Crystal record: Pb6STe5 (P-3m1)

The starting structure is that of PbTe (Fm-3m), with 1/6 of the Te replaced by S in one ordered arrangement.

Structure relaxed by HSE06 in our DFT code. Also run on that structure: the hybrid HISS+SOC (our DFT code). Relaxed separately: r2SCAN (our DFT code) and the machine-learned potential PET-OMat-S.

Computing times, on virtual CPUs of a shared Intel Xeon server
Method | k-points | One run
HSE06 (our DFT code) | 7×7×1 | 93 s on 4 CPUs
HSE06 (VASP) | 4×4×1 | not given
r2SCAN (our DFT code) | 7×7×1 | 1.7 min on 1 CPU
GLLB-SC (GPAW) | 7×7×1 | not given
HISS+SOC (our DFT code) | 4×4×1 | 5.2 min on 6 CPUs
PET-OMat-S | n/a | under 1 s on 1 CPU
One run is the wall time to compute the 12-atom cell from scratch, at fixed geometry with those k-points, plus any analysis of its bands, orbitals and charges, which differs between methods. Semilocal runs correct the energies, forces and stresses of HSE06 (VASP) for a coarse k-mesh, and a single run's time leaves them out.

The formation energy's elemental references include the S8 molecule. HISS is a doubly range-separated hybrid on PBE, with exact exchange only at middle range.

Property | Method and value
Band gap (eV) | HSE06 gives 1.03, r2SCAN gives 0.94, HISS+SOC gives 0.21
Formation energy (eV/atom) | HSE06 gives −0.473, r2SCAN gives −0.528, PET-OMat-S gives −0.424
Volume per atom (Å³) | HSE06 gives 33.14, r2SCAN gives 33.38, PET-OMat-S gives 33.92
Bulk modulus (GPa) | PET-OMat-S gives 39
Harmonic-mean hole mass (m_e) | r2SCAN gives 0.14
Shear modulus (GPa) | PET-OMat-S gives 19
Debye temperature from elasticity (K) | PET-OMat-S gives 160
Highest TO phonon at Γ (cm⁻¹) | PET-OMat-S gives 187

In HSE06 the gap is nearly direct; the valence edge is mainly Te p and Pb s; the conduction edge is mainly Pb p and Te s.

The polar vibrations of monochalcogenides of Ge, Sn or Pb are sensitive to the pseudopotential, the basis and, with a narrow gap or none, the k-mesh. Under one functional, two programs can differ on them by tens of cm⁻¹, and even on whether the cell is stable, so a difference between methods needn't come from the functional. At 0 K, PBEsol in our DFT code finds no imaginary vibration at the zone centre, though PET-OMat-S finds a vibration that is very soft or unstable.

Trigonal, P-3m1 (No. 164), with a = 4.542 Å, c = 22.261 Å
S 1b (0, 0, 1/2)
Te 2d (1/3, 2/3, 0.1716), 1a (0, 0, 0), 2d (2/3, 1/3, 0.3435)
Pb 2d (2/3, 1/3, 0.0859), 2c (0, 0, 0.2577), 2d (1/3, 2/3, 0.4300)